Relaxed structures: BaCo2Si

In BaCo2Si, every Co atom was replaced by Pd or Pt. Each began in the structure of BaCo2Si, and the atoms and the lattice relaxed within its symmetry.

BaCo2Si (Pmmn), spin-polarized, relaxed in PBEsol (VASP) (doubtful: two programs disagree under PBEsol):
{"group": "Pmmn", "origin": 2, "cell": {"a": 3.999, "b": 6.602, "c": 5.905}, "sites": [["Ba", "2a", 0.25, 0.25, 0.1114], ["Co", "4e", 0.25, 0.0697, 0.5766], ["Si", "2b", 0.25, 0.75, 0.4104]]}

BaCo2Si (Pmmn), spin-polarized, relaxed in optPBE-vdW (VASP):
{"group": "Pmmn", "origin": 2, "cell": {"a": 4.059, "b": 6.676, "c": 6.035}, "sites": [["Ba", "2a", 0.25, 0.25, 0.1125], ["Co", "4e", 0.25, 0.0689, 0.5793], ["Si", "2b", 0.25, 0.75, 0.4063]]}

BaPd2Si (Pmmn), relaxed in PBEsol (VASP):
{"group": "Pmmn", "origin": 2, "cell": {"a": 4.256, "b": 6.819, "c": 6.101}, "sites": [["Ba", "2a", 0.25, 0.25, 0.1327], ["Pd", "4e", 0.25, 0.0553, 0.6217], ["Si", "2b", 0.25, 0.75, 0.397]]}

BaPd2Si (Pmmn), relaxed in optPBE-vdW (VASP):
{"group": "Pmmn", "origin": 2, "cell": {"a": 4.348, "b": 6.928, "c": 6.185}, "sites": [["Ba", "2a", 0.25, 0.25, 0.1325], ["Pd", "4e", 0.25, 0.0542, 0.6232], ["Si", "2b", 0.25, 0.75, 0.3947]]}

BaPt2Si (Pmmn), relaxed in PBEsol (VASP):
{"group": "Pmmn", "origin": 2, "cell": {"a": 4.223, "b": 6.841, "c": 6.196}, "sites": [["Ba", "2a", 0.25, 0.25, 0.1257], ["Pt", "4e", 0.25, 0.0553, 0.6226], ["Si", "2b", 0.25, 0.75, 0.4032]]}

BaPt2Si (Pmmn), relaxed in optPBE-vdW (VASP):
{"group": "Pmmn", "origin": 2, "cell": {"a": 4.301, "b": 6.937, "c": 6.29}, "sites": [["Ba", "2a", 0.25, 0.25, 0.1253], ["Pt", "4e", 0.25, 0.0541, 0.6243], ["Si", "2b", 0.25, 0.75, 0.4027]]}

BaPt2Si (Pmmn), held on the lattice of BaCo2Si, relaxed in r2SCAN (VASP):
{"group": "Pmmn", "origin": 2, "cell": {"a": 4.091, "b": 6.788, "c": 6.003}, "sites": [["Ba", "2a", 0.25, 0.25, 0.122], ["Pt", "4e", 0.25, 0.0532, 0.6307], ["Si", "2b", 0.25, 0.75, 0.3942]]}

BaPt2Si (Pmmn), held on the lattice of BaCo2Si, relaxed in PBEsol (VASP):
{"group": "Pmmn", "origin": 2, "cell": {"a": 3.999, "b": 6.602, "c": 5.906}, "sites": [["Ba", "2a", 0.25, 0.25, 0.1246], ["Pt", "4e", 0.25, 0.0481, 0.6387], ["Si", "2b", 0.25, 0.75, 0.3833]]}

BaPt2Si (Pmmn), held on the lattice of BaCo2Si, relaxed in optPBE-vdW (VASP):
{"group": "Pmmn", "origin": 2, "cell": {"a": 4.059, "b": 6.676, "c": 6.035}, "sites": [["Ba", "2a", 0.25, 0.25, 0.1226], ["Pt", "4e", 0.25, 0.0472, 0.6387], ["Si", "2b", 0.25, 0.75, 0.3827]]}
